Relaxed structures: Ba2CaRuO6

In Ba2CaRuO6, one Ca atom in 4 was replaced by Cd or Ta. All runs used one cell of 40 atoms, in which the atoms and the lattice relaxed.

Ba2CaRuO6 (Fm-3m), spin-polarized, not the ground state, relaxed in r2SCAN+D3(BJ)-ATM:
{"group": "Fm-3m", "cell": {"a": 8.322}, "sites": [["Ba", "8c", 0.25, 0.25, 0.25], ["Ca", "4a", 0, 0, 0], ["O", "24e", 0, 0, 0.2704], ["Ru", "4b", 0, 0, 0.5]]}

Cd substituting for Ca in Ba2CaRuO6 (Fm-3m), 1 in 4, spin-polarized, not the ground state, relaxed in r2SCAN:
{"group": "Pm-3m", "cell": {"a": 8.335}, "sites": [["Ba", "8g", 0.2482, 0.2482, 0.2482], ["Ca", "3c", 0, 0.5, 0.5], ["Cd", "1a", 0, 0, 0], ["O", "6e", 0, 0, 0.2691], ["O", "6f", 0.2709, 0.5, 0.5], ["O", "12h", 0, 0.2293, 0.5], ["Ru", "1b", 0.5, 0.5, 0.5], ["Ru", "3d", 0, 0, 0.5]]}

Cd substituting for Ca in Ba2CaRuO6 (Fm-3m), 1 in 4, spin-polarized, not the ground state, relaxed in PBEsol:
{"group": "Pm-3m", "cell": {"a": 8.274}, "sites": [["Ba", "8g", 0.2485, 0.2485, 0.2485], ["Ca", "3c", 0, 0.5, 0.5], ["Cd", "1a", 0, 0, 0], ["O", "6e", 0, 0, 0.2686], ["O", "6f", 0.27, 0.5, 0.5], ["O", "12h", 0, 0.2302, 0.5], ["Ru", "1b", 0.5, 0.5, 0.5], ["Ru", "3d", 0, 0, 0.5]]}

Cd substituting for Ca in Ba2CaRuO6 (Fm-3m), 1 in 4, spin-polarized, not the ground state, relaxed in r2SCAN+D3(BJ)-ATM:
{"group": "Pm-3m", "cell": {"a": 8.314}, "sites": [["Ba", "8g", 0.2483, 0.2483, 0.2483], ["Ca", "3c", 0, 0.5, 0.5], ["Cd", "1a", 0, 0, 0], ["O", "6e", 0, 0, 0.2689], ["O", "6f", 0.2706, 0.5, 0.5], ["O", "12h", 0, 0.2295, 0.5], ["Ru", "1b", 0.5, 0.5, 0.5], ["Ru", "3d", 0, 0, 0.5]]}

Ta substituting for Ca in Ba2CaRuO6 (Fm-3m), 1 in 4, spin-polarized, not the ground state, relaxed in r2SCAN:
{"group": "Pm-3m", "cell": {"a": 8.287}, "sites": [["Ba", "8g", 0.2544, 0.2544, 0.2544], ["Ca", "3c", 0, 0.5, 0.5], ["O", "6e", 0, 0, 0.244], ["O", "6f", 0.268, 0.5, 0.5], ["O", "12h", 0, 0.2293, 0.5], ["Ru", "1b", 0.5, 0.5, 0.5], ["Ru", "3d", 0, 0, 0.5], ["Ta", "1a", 0, 0, 0]]}

Ta substituting for Ca in Ba2CaRuO6 (Fm-3m), 1 in 4, spin-polarized, not the ground state, relaxed in PBEsol:
{"group": "Pm-3m", "cell": {"a": 8.223}, "sites": [["Ba", "8g", 0.2542, 0.2542, 0.2542], ["Ca", "3c", 0, 0.5, 0.5], ["O", "6e", 0, 0, 0.2453], ["O", "6f", 0.2673, 0.5, 0.5], ["O", "12h", 0, 0.2303, 0.5], ["Ru", "1b", 0.5, 0.5, 0.5], ["Ru", "3d", 0, 0, 0.5], ["Ta", "1a", 0, 0, 0]]}

Ta substituting for Ca in Ba2CaRuO6 (Fm-3m), 1 in 4, spin-polarized, not the ground state, relaxed in r2SCAN+D3(BJ)-ATM:
{"group": "Pm-3m", "cell": {"a": 8.266}, "sites": [["Ba", "8g", 0.2544, 0.2544, 0.2544], ["Ca", "3c", 0, 0.5, 0.5], ["O", "6e", 0, 0, 0.2442], ["O", "6f", 0.2678, 0.5, 0.5], ["O", "12h", 0, 0.2296, 0.5], ["Ru", "1b", 0.5, 0.5, 0.5], ["Ru", "3d", 0, 0, 0.5], ["Ta", "1a", 0, 0, 0]]}

Ta substituting for Ca in Ba2CaRuO6 (Fm-3m), 1 in 4, spin-polarized, not the ground state, relaxed in HSE06:
{"group": "Pm-3m", "cell": {"a": 8.263}, "sites": [["Ba", "8g", 0.2546, 0.2546, 0.2546], ["Ca", "3c", 0, 0.5, 0.5], ["O", "6e", 0, 0, 0.2442], ["O", "6f", 0.2687, 0.5, 0.5], ["O", "12h", 0, 0.2279, 0.5], ["Ru", "1b", 0.5, 0.5, 0.5], ["Ru", "3d", 0, 0, 0.5], ["Ta", "1a", 0, 0, 0]]}

Ta substituting for Ca in Ba2CaRuO6 (Fm-3m), 1 in 4, spin-polarized, not the ground state, relaxed in HSEsol:
{"group": "Pm-3m", "cell": {"a": 8.184}, "sites": [["Ba", "8g", 0.2548, 0.2548, 0.2548], ["Ca", "3c", 0, 0.5, 0.5], ["O", "6e", 0, 0, 0.2451], ["O", "6f", 0.2683, 0.5, 0.5], ["O", "12h", 0, 0.2287, 0.5], ["Ru", "1b", 0.5, 0.5, 0.5], ["Ru", "3d", 0, 0, 0.5], ["Ta", "1a", 0, 0, 0]]}
